Trigonal In4Al3As4Sb3 from first principles

This crystal was built from In4Al3P4Sb3 (R3m; itself made from InP by substitution) by replacing P by As.

Method
The geometry is from r2SCAN (VASP, 520 eV cutoff) under symmetry constraints. Single-point runs followed with the hybrid HSE06 (VASP). Values from PBEsol (VASP) and the machine-learned potential PET-OMAD-S follow a separate relaxation.

Computing times, on virtual CPUs of a shared Intel Xeon server
Method | k-points | One run
r2SCAN (VASP) | 7×7×7 | 3.1 min on 12 CPUs
PBEsol (VASP) | 7×7×7 | 2.4 min on 8 CPUs
HSE06 (VASP) | 4×4×4 | 40 min on 16 CPUs
PET-OMAD-S | n/a | under 1 s on 1 CPU
One run is the wall time to compute the 14-atom cell from scratch, at fixed geometry with those k-points, plus any analysis of its bands, orbitals and charges, which differs between methods. Semilocal runs correct the energies, forces and stresses of HSE06 (VASP) for a coarse k-mesh, and a single run's time leaves them out.

Spin-orbit coupling is left out of the properties listed below, though the crystal holds Sb. The HSE06 k-mesh is coarse, which can put its gap about 0.1 eV off.

Structure
The crystal is trigonal (R3m). Its primitive cell in extended XYZ format, in Å:
14
Lattice="4.3359 0 0 -2.1679 -3.755 0 0 2.5033 -24.784" pbc="T T T"
Al 2.168 -1.252 -24.669
Al 0 -2.503 -6.952
Al 2.168 1.252 -17.995
As 0 0 -2.337
As 0 0 -13.375
As 2.168 1.252 -20.447
As 0 0 -23.989
In 2.168 -1.252 -3.219
In 0 0 -10.747
In 2.168 -1.252 -14.257
In 0 0 -21.331
Sb 2.168 -1.252 -6.054
Sb 0 -2.503 -9.612
Sb 2.168 -1.252 -17.092

Properties
Method | Band gap (eV) | Formation energy (eV/atom) | Volume per atom (Å³) | Bulk modulus (GPa)
r2SCAN | 0.00 | −0.342 | 28.82 | n/a
HSE06 | 0.21 | n/a | n/a | n/a
PBEsol | 0.00 | −0.168 | 28.58 | n/a
PET-OMAD-S | n/a | −0.173 | 28.50 | 51

It has no band gap in r2SCAN.

Stability
At 0 K, PET-OMAD-S finds no imaginary vibration in a supercell of 56 atoms.